Relaxed structures: VNbO5

Biaxial strain was applied to VNbO5 in the (001) plane. Positive strain is tensile. Indices refer to the conventional cell of the ordered crystal (Pm). The atoms and the rest of the lattice relaxed, so that the only stress is the imposed one.

VNbO5 (Pm), -0.8% biaxial strain in the (001) plane, relaxed in PBEsol (Quantum ESPRESSO):
{"group": "Pm", "cell": {"a": 3.745, "b": 3.584, "c": 6.425, "beta": 101.19}, "sites": [["Nb", "1a", 0.6837, 0, 0.8088], ["O", "1a", 0.2291, 0, 0.8895], ["O", "1a", 0.3827, 0, 0.4971], ["O", "1a", 0.8085, 0, 0.1383], ["O", "1b", 0.3409, 0.5, 0.2034], ["O", "1b", 0.75, 0.5, 0.7304], ["V", "1a", 0.3051, 0, 0.2326]]}

VNbO5 (Pm), +0.8% biaxial strain in the (001) plane, relaxed in PBEsol (Quantum ESPRESSO):
{"group": "Pm", "cell": {"a": 3.806, "b": 3.642, "c": 6.435, "beta": 102.54}, "sites": [["Nb", "1a", 0.6775, 0, 0.8137], ["O", "1a", 0.2223, 0, 0.883], ["O", "1a", 0.4049, 0, 0.4922], ["O", "1a", 0.8133, 0, 0.1402], ["O", "1b", 0.3386, 0.5, 0.199], ["O", "1b", 0.7312, 0.5, 0.7441], ["V", "1a", 0.3121, 0, 0.2278]]}

VNbO5 (Pm), +1.6% biaxial strain in the (001) plane, relaxed in PBEsol (Quantum ESPRESSO):
{"group": "Pm", "cell": {"a": 3.837, "b": 3.671, "c": 6.442, "beta": 103.33}, "sites": [["Nb", "1a", 0.6733, 0, 0.8154], ["O", "1a", 0.2186, 0, 0.8798], ["O", "1a", 0.415, 0, 0.4902], ["O", "1a", 0.817, 0, 0.1412], ["O", "1b", 0.3395, 0.5, 0.1972], ["O", "1b", 0.7216, 0.5, 0.7508], ["V", "1a", 0.3149, 0, 0.2254]]}

VNbO5 (Pm), +1.6% biaxial strain in the (001) plane, other dimensions held, relaxed in PBEsol (Quantum ESPRESSO):
{"group": "Pm", "cell": {"a": 3.836, "b": 3.671, "c": 6.431, "beta": 102.03}, "sites": [["Nb", "1a", 0.6789, 0, 0.8169], ["O", "1a", 0.2217, 0, 0.8803], ["O", "1a", 0.4171, 0, 0.4897], ["O", "1a", 0.8105, 0, 0.1402], ["O", "1b", 0.3296, 0.5, 0.197], ["O", "1b", 0.727, 0.5, 0.7492], ["V", "1a", 0.3153, 0, 0.2266]]}
